Relaxed structures: ScInSi2O7

Biaxial strain was applied to ScInSi2O7 in the (001) plane. Positive strain is tensile. Indices refer to the conventional cell of the ordered crystal (C2). The atoms and the rest of the lattice relaxed, so that the only stress is the imposed one.

ScInSi2O7 (C2), -2% biaxial strain in the (001) plane, relaxed in PBEsol (VASP):
{"group": "C2", "cell": {"a": 6.439, "b": 8.41, "c": 4.806, "beta": 101.91}, "sites": [["In", "2a", 0, 0.3046, 0], ["O", "2b", 0, 0.0081, 0.5], ["O", "4c", 0.1035, 0.5019, 0.2815], ["O", "4c", 0.2318, 0.8385, 0.2209], ["O", "4c", 0.2452, 0.1583, 0.2174], ["Sc", "2a", 0, 0.6902, 0], ["Si", "4c", 0.2286, 0.9999, 0.4122]]}

ScInSi2O7 (C2), -1% biaxial strain in the (001) plane, relaxed in PBEsol (VASP):
{"group": "C2", "cell": {"a": 6.505, "b": 8.496, "c": 4.761, "beta": 102.29}, "sites": [["In", "2a", 0, 0.3053, 0], ["O", "2b", 0, 0.008, 0.5], ["O", "4c", 0.1045, 0.502, 0.2812], ["O", "4c", 0.2306, 0.8396, 0.2191], ["O", "4c", 0.2438, 0.157, 0.2149], ["Sc", "2a", 0, 0.6897, 0], ["Si", "4c", 0.2261, 0.9999, 0.4105]]}

ScInSi2O7 (C2), +1% biaxial strain in the (001) plane, relaxed in PBEsol (VASP):
{"group": "C2", "cell": {"a": 6.636, "b": 8.668, "c": 4.673, "beta": 103.03}, "sites": [["In", "2a", 0, 0.3066, 0], ["O", "2b", 0, 0.008, 0.5], ["O", "4c", 0.1062, 0.502, 0.281], ["O", "4c", 0.2276, 0.8417, 0.2148], ["O", "4c", 0.2406, 0.1547, 0.2098], ["Sc", "2a", 0, 0.6885, 0], ["Si", "4c", 0.2212, 0.9999, 0.4067]]}

ScInSi2O7 (C2), +2% biaxial strain in the (001) plane, relaxed in PBEsol (VASP):
{"group": "C2", "cell": {"a": 6.702, "b": 8.754, "c": 4.629, "beta": 103.39}, "sites": [["In", "2a", 0, 0.3073, 0], ["O", "2b", 0, 0.008, 0.5], ["O", "4c", 0.1071, 0.502, 0.281], ["O", "4c", 0.2258, 0.8427, 0.2126], ["O", "4c", 0.2389, 0.1537, 0.2072], ["Sc", "2a", 0, 0.6879, 0], ["Si", "4c", 0.2187, 0.9999, 0.4046]]}

ScInSi2O7 (C2), +2% biaxial strain in the (001) plane, other dimensions held, relaxed in PBEsol (VASP):
{"group": "C2", "cell": {"a": 6.702, "b": 8.754, "c": 4.721, "beta": 102.91}, "sites": [["In", "2a", 0, 0.308, 0], ["O", "2b", 0, 0.0067, 0.5], ["O", "4c", 0.1083, 0.5025, 0.283], ["O", "4c", 0.2263, 0.843, 0.2133], ["O", "4c", 0.2389, 0.1535, 0.2085], ["Sc", "2a", 0, 0.6875, 0], ["Si", "4c", 0.2197, 0.9999, 0.406]]}
